Relaxed structures: MnNi5

In MnNi5, one Mn atom in 8 (site 1 of 2) was replaced by Cr or Cd. All runs used one cell of 48 atoms, in which the atoms and the lattice relaxed.

MnNi5 (Fmmm), spin-polarized, relaxed in r2SCAN (doubtful):
{"group": "Fmmm", "cell": {"a": 5.006, "b": 5.007, "c": 20.897}, "sites": [["Mn", "4a", 0, 0, 0], ["Mn", "4b", 0, 0, 0.5], ["Ni", "8f", 0.25, 0.25, 0.25], ["Ni", "8i", 0, 0, 0.1687], ["Ni", "8i", 0, 0, 0.3307], ["Ni", "16j", 0.25, 0.25, 0.0871]]}

MnNi5 (started in Fmmm), spin-polarized, relaxed in PBEsol (doubtful):
{"group": "C2/m", "cell": {"a": 4.927, "b": 4.927, "c": 10.724, "beta": 103.27}, "sites": [["Mn", "2a", 0, 0, 0], ["Mn", "2b", 0, 0.5, 0], ["Ni", "4h", 0, 0.25, 0.5], ["Ni", "4i", 0.1678, 0.5, 0.3357], ["Ni", "4i", 0.1684, 0, 0.3367], ["Ni", "8j", 0.1655, 0.25, 0.8311]]}

Cr substituting for Mn (site 1 of 2) in MnNi5 (Fmmm), 1 in 8, spin-polarized, relaxed in r2SCAN (doubtful):
48
Lattice="-4.9999 -5.001 -0.0001 4.9999 -5.001 -0.0001 0 -2.5002 10.4825" pbc="T T T"
Mn -2.496 -7.5 0
Mn -0.004 -7.528 0
Mn -2.519 -5.001 0
Mn -0.006 -5.001 0
Mn 2.534 -5.001 0
Cr 4.993 -5.001 0
Mn -2.496 -2.502 0
Mn -0.004 -2.474 0
Ni -1.255 -8.746 1.844
Ni 1.255 -8.747 1.839
Ni -3.745 -6.256 1.839
Ni -1.249 -6.251 1.827
Ni 1.249 -6.251 1.823
Ni 3.745 -6.257 1.843
Ni -1.249 -3.751 1.827
Ni 1.249 -3.751 1.822
Ni 0.001 -7.499 3.538
Ni -2.498 -5.001 3.537
Ni 0.001 -5 3.546
Ni 2.497 -5.001 3.537
Ni 0 -2.503 3.538
Ni 0 -10.003 3.55
Ni -2.501 -7.501 3.553
Ni 2.5 -7.501 3.553
Ni -1.25 -8.751 5.24
Ni 1.249 -8.751 5.24
Ni -3.75 -6.251 5.241
Ni -1.249 -6.251 5.241
Ni 1.249 -6.251 5.241
Ni 3.75 -6.251 5.241
Ni -1.25 -3.751 5.242
Ni 1.249 -3.751 5.242
Ni 0 -9.999 6.944
Ni -2.498 -7.501 6.945
Ni 0.001 -7.502 6.936
Ni 2.497 -7.501 6.946
Ni -2.501 -5.001 6.929
Ni 0.001 -5.003 6.945
Ni 2.5 -5.001 6.929
Ni 0 -2.499 6.932
Ni -3.745 -6.246 8.643
Ni 3.745 -6.245 8.639
Ni -1.255 -3.756 8.638
Ni 1.255 -3.755 8.643
Ni -1.249 -8.751 8.656
Ni 1.249 -8.751 8.66
Ni -1.249 -6.251 8.655
Ni 1.249 -6.251 8.66

Cr substituting for Mn (site 1 of 2) in MnNi5 (Fmmm), 1 in 8, spin-polarized, relaxed in PBEsol (doubtful):
{"group": "C2/m", "cell": {"a": 9.846, "b": 9.845, "c": 10.723, "beta": 103.26}, "sites": [["Cr", "2a", 0, 0, 0], ["Mn", "2b", 0, 0.5, 0], ["Mn", "4e", 0.25, 0.25, 0], ["Mn", "4g", 0, 0.2488, 0], ["Mn", "4i", 0.2487, 0, 0], ["Ni", "4h", 0, 0.1249, 0.5], ["Ni", "4h", 0, 0.375, 0.5], ["Ni", "4i", 0.084, 0, 0.336], ["Ni", "4i", 0.0841, 0.5, 0.3365], ["Ni", "4i", 0.166, 0.5, 0.6645], ["Ni", "4i", 0.1662, 0, 0.6644], ["Ni", "8j", 0.0828, 0.375, 0.8314], ["Ni", "8j", 0.0831, 0.1252, 0.8316], ["Ni", "8j", 0.0839, 0.2501, 0.3356], ["Ni", "8j", 0.1658, 0.25, 0.6633], ["Ni", "8j", 0.1671, 0.3751, 0.1686], ["Ni", "8j", 0.1673, 0.1252, 0.1684], ["Ni", "8j", 0.2499, 0.1249, 0.5]]}

Cd substituting for Mn (site 1 of 2) in MnNi5 (Fmmm), 1 in 8, spin-polarized, relaxed in r2SCAN (doubtful):
48
Lattice="-5.04 -5.0413 0 5.04 -5.0413 0 0 -2.5207 10.436" pbc="T T T"
Mn 0 -7.482 0
Mn -2.44 -5.041 0
Mn 0.001 -5.041 0
Mn 2.44 -5.041 0
Mn 0 -2.601 0
Mn -2.52 -2.521 0
Mn 2.52 -2.521 0
Cd 0 0 0
Ni -1.257 -6.298 1.838
Ni 1.257 -6.298 1.838
Ni -1.256 -3.786 1.837
Ni 1.256 -3.785 1.837
Ni -1.292 -8.791 1.86
Ni 1.292 -8.791 1.86
Ni -3.748 -6.333 1.859
Ni 3.748 -6.333 1.859
Ni 0 -10.086 3.527
Ni -2.523 -7.562 3.549
Ni 0 -7.558 3.534
Ni 2.523 -7.562 3.549
Ni -2.516 -5.041 3.539
Ni 0 -5.039 3.545
Ni 2.516 -5.041 3.539
Ni 0 -2.524 3.534
Ni -1.257 -8.821 5.21
Ni 1.257 -8.821 5.21
Ni -3.781 -6.302 5.218
Ni -1.256 -6.302 5.218
Ni 1.256 -6.302 5.218
Ni 3.781 -6.302 5.218
Ni -1.257 -3.782 5.226
Ni 1.257 -3.782 5.226
Ni 0 -10.079 6.902
Ni -2.516 -7.562 6.897
Ni 0 -7.565 6.891
Ni 2.516 -7.562 6.897
Ni -2.523 -5.041 6.887
Ni 0 -5.045 6.902
Ni 2.523 -5.041 6.887
Ni 0 -2.518 6.909
Ni -1.256 -8.818 8.599
Ni 1.256 -8.818 8.599
Ni -3.748 -6.27 8.577
Ni -1.257 -6.306 8.598
Ni 1.257 -6.306 8.598
Ni 3.748 -6.27 8.577
Ni -1.292 -3.812 8.576
Ni 1.292 -3.812 8.576

Cd substituting for Mn (site 1 of 2) in MnNi5 (Fmmm), 1 in 8, spin-polarized, relaxed in PBEsol (doubtful):
{"group": "C2/m", "cell": {"a": 9.928, "b": 9.927, "c": 10.728, "beta": 103.37}, "sites": [["Cd", "2a", 0, 0, 0], ["Mn", "2b", 0, 0.5, 0], ["Mn", "4e", 0.25, 0.25, 0], ["Mn", "4g", 0, 0.2618, 0], ["Mn", "4i", 0.2382, 0.5, 0], ["Ni", "4h", 0, 0.1247, 0.5], ["Ni", "4h", 0, 0.3752, 0.5], ["Ni", "4i", 0.0838, 0, 0.3359], ["Ni", "4i", 0.0848, 0.5, 0.3385], ["Ni", "4i", 0.1654, 0.5, 0.6628], ["Ni", "4i", 0.166, 0, 0.6628], ["Ni", "8j", 0.0815, 0.3756, 0.8285], ["Ni", "8j", 0.0844, 0.2503, 0.3374], ["Ni", "8j", 0.0852, 0.1286, 0.8264], ["Ni", "8j", 0.1653, 0.2498, 0.6613], ["Ni", "8j", 0.1673, 0.3756, 0.1715], ["Ni", "8j", 0.172, 0.1286, 0.1736], ["Ni", "8j", 0.2498, 0.1247, 0.4993]]}
